Computed properties of ZrTiPtSe6 (P3m1)

ZrTiPtSe6 was modelled from HfTiPtSe6 (P3m1; itself made from HfSe2 by substitution) by replacing Hf by Zr.

Method
Our DFT code relaxed the cell in r2SCAN+D3(BJ), with our DFT code's soft PAW datasets, plane waves to 500 eV, Gaussian smearing of 0.1 eV. A copy was also relaxed with the hybrid HSE06+D3(BJ) (our DFT code) and rVV10 (our DFT code).

Computing times, on virtual CPUs of a shared AMD EPYC server
Method | k-points | One run
r2SCAN+D3(BJ) (our DFT code) | 11×11×2 | 92 s on 1 CPU
rVV10 (our DFT code) | 11×11×2 | 68 s on 1 CPU
r2SCAN (VASP) | 11×11×2 | not given
HSE06+D3(BJ) (our DFT code) | 10×10×2 | 74 s on 8 CPUs
PBEsol+DMFT (w2dynamics) | 10×10×2 | not given
One run is the wall time to compute the 9-atom cell from scratch, at fixed geometry with those k-points, plus any analysis of its bands, orbitals and charges, which differs between methods. DMFT's k-points and times are for primitive cells, which can have fewer atoms, and one run covers its bands and all the iterations of its loop.

HSE06+D3(BJ) (our DFT code): In tests on layered crystals, this functional made a layer's own lattice about 1% too small, and put the layers about 3% too close. HSE06+D3(BJ) tends to make a metal's bands too wide and its moments too large, so a GGA is often nearer to measurement. The density of states is a broadened average over interpolated bands, and can be 20% or more from the value at the Fermi level itself.

Properties
Formation energy (eV/atom): r2SCAN+D3(BJ) gives −1.092, HSE06+D3(BJ) gives −1.078, rVV10 gives −0.901
Volume per atom (Å³): r2SCAN+D3(BJ) gives 22.92, HSE06+D3(BJ) gives 21.32, rVV10 gives 23.63
Bulk modulus (GPa): rVV10 gives 41
Density of states at E_F (states/eV per atom): r2SCAN+D3(BJ) gives 0.15, HSE06+D3(BJ) gives 0.11, rVV10 gives 0.27

It has no band gap in r2SCAN+D3(BJ), and the states at the Fermi level are mainly Ti d and Se p. It has none in HSE06+D3(BJ) either. BEEF-vdW in the program VASP disagrees on the volume per atom, giving 25.57 Å³. Dynamical mean-field theory (PBEsol+DMFT in w2dynamics; U = 3.7 eV and J = 0.57 eV on Ti d; a static U of 3 eV on Se p) describes the paramagnet at 600 K. Such results depend on U and J, and some true Mott insulators stay metals. The paramagnet is a Fermi liquid. It has a mass enhancement of 1.1 and no large unscreened d moment.

Stability
At 0 K, r2SCAN+D3(BJ) finds no imaginary vibration at the zone centre.

Structure
The crystal is trigonal, P3m1 (No. 156), with a = 3.686 Å, c = 17.530 Å. Its sites are Ti 1a (0, 0, 0.9919); Se 1c (2/3, 1/3, 0.2454), 1b (1/3, 2/3, 0.0750), 1c (2/3, 1/3, 0.5957), 1b (1/3, 2/3, 0.4293), 1c (2/3, 1/3, 0.9085), 1b (1/3, 2/3, 0.7460); Zr 1a (0, 0, 0.3372); Pt 1a (0, 0, 0.6710).